ZrIr2SiGe (I4mm)

ZrIr2SiGe was derived from ZrNi2Si2 (I4/mmm) by making a 3 + 3 superlattice of Si and Ge (001) planes, then replacing Ni by Ir.

How was it computed?
r2SCAN: meta-GGA DFT (VASP), gave the structure
PET-OMat-S: machine-learned potential, relaxed for itself

Computing times, on virtual CPUs of a shared Intel Xeon server
Method | k-points | One run
r2SCAN (VASP) | 9×9×9 | 5.3 min on 16 CPUs
TM (VASP) | 9×9×9 | 54 min on 12 CPUs
PET-OMat-S | n/a | under 1 s on 1 CPU
One run is the wall time to compute the 15-atom cell from scratch, at fixed geometry with those k-points, plus any analysis of its bands, orbitals and charges, which differs between methods.

The density of states is a broadened average over interpolated bands, and can be 20% or more from the value at the Fermi level itself.

Where are the atoms?
The crystal is tetragonal (I4mm). Its primitive cell in extended XYZ format, in Å:
15
Lattice="4.0036 0 0 0 4.0036 0 -2.0018 -2.0018 15.0401" pbc="T T T"
Ge 0 0 3.8
Ge 2.002 2.002 8.967
Ge 0 0 6.168
Si 0 0 13.859
Si 2.002 2.002 1.118
Si 2.002 2.002 11.293
Ir 0 2.002 2.376
Ir 0 2.002 12.561
Ir 2.002 0 7.558
Ir 2.002 0 2.376
Ir 2.002 0 12.561
Ir 0 2.002 7.558
Zr 2.002 2.002 15.033
Zr 0 0 10.054
Zr 2.002 2.002 5.037

What is known of its stability?
At 0 K, PET-OMat-S finds a vibration that is very soft or unstable.

What does the calculation predict?
Property | r2SCAN | PET-OMat-S
Formation energy (eV/atom) | −0.794 | −0.711
Volume per atom (Å³) | 16.07 | 16.40
Bulk modulus (GPa) | n/a | 185
Density of states within 0.4 eV of E_F (states/eV per atom) | 0.34 | n/a

It has no band gap in r2SCAN, and the states at the Fermi level are mainly Ir d and Zr d.